Relaxed structures: BAs

In BAs, one As atom in 27 was replaced by P or Sn. All runs used one cell of 54 atoms, in which the atoms and the lattice relaxed.

P substituting for As in BAs (F-43m), 1 in 27, relaxed in r2SCAN (VASP):
{"group": "F-43m", "cell": {"a": 14.331}, "sites": [["As", "16e", 0.1667, 0.1667, 0.3333], ["As", "16e", 0.1667, 0.1667, 0.6667], ["As", "24f", 0, 0, 0.3333], ["As", "48h", 0.0003, 0.1661, 0.8339], ["B", "4d", 0.25, 0.25, 0.75], ["B", "16e", 0.0804, 0.0804, 0.0804], ["B", "16e", 0.0833, 0.0833, 0.4167], ["B", "24g", 0.0834, 0.25, 0.25], ["B", "48h", 0.0834, 0.0834, 0.75], ["P", "4a", 0, 0, 0]]}

P substituting for As in BAs (F-43m), 1 in 27, relaxed in PBEsol (GPAW):
{"group": "F-43m", "cell": {"a": 14.301}, "sites": [["As", "16e", 0.1667, 0.1667, 0.3333], ["As", "16e", 0.1667, 0.1667, 0.6667], ["As", "24f", 0, 0, 0.3333], ["As", "48h", 0.0002, 0.1661, 0.8339], ["B", "4d", 0.25, 0.25, 0.75], ["B", "16e", 0.0803, 0.0803, 0.0803], ["B", "16e", 0.0833, 0.0833, 0.4167], ["B", "24g", 0.0834, 0.25, 0.25], ["B", "48h", 0.0834, 0.0834, 0.75], ["P", "4a", 0, 0, 0]]}

Sn substituting for As in BAs (F-43m), 1 in 27, spin-polarized, relaxed in r2SCAN (VASP):
{"group": "F-43m", "cell": {"a": 14.412}, "sites": [["As", "16e", 0.1666, 0.1666, 0.6666], ["As", "16e", 0.1667, 0.1667, 0.3333], ["As", "24f", 0, 0, 0.3333], ["As", "48h", 0.0008, 0.1673, 0.1673], ["B", "4d", 0.25, 0.25, 0.75], ["B", "16e", 0.0833, 0.0833, 0.4167], ["B", "16e", 0.0885, 0.0885, 0.0885], ["B", "24g", 0.0829, 0.25, 0.25], ["B", "48h", 0.0832, 0.0832, 0.7501], ["Sn", "4a", 0, 0, 0]]}

Sn substituting for As in BAs (F-43m), 1 in 27, spin-polarized, relaxed in PBEsol (GPAW):
{"group": "F-43m", "cell": {"a": 14.379}, "sites": [["As", "16e", 0.1666, 0.1666, 0.6666], ["As", "16e", 0.1667, 0.1667, 0.3333], ["As", "24f", 0, 0, 0.3333], ["As", "48h", 0.0007, 0.1672, 0.1672], ["B", "4d", 0.25, 0.25, 0.75], ["B", "16e", 0.0833, 0.0833, 0.4167], ["B", "16e", 0.0884, 0.0884, 0.0884], ["B", "24g", 0.0829, 0.25, 0.25], ["B", "48h", 0.0832, 0.0832, 0.7502], ["Sn", "4a", 0, 0, 0]]}
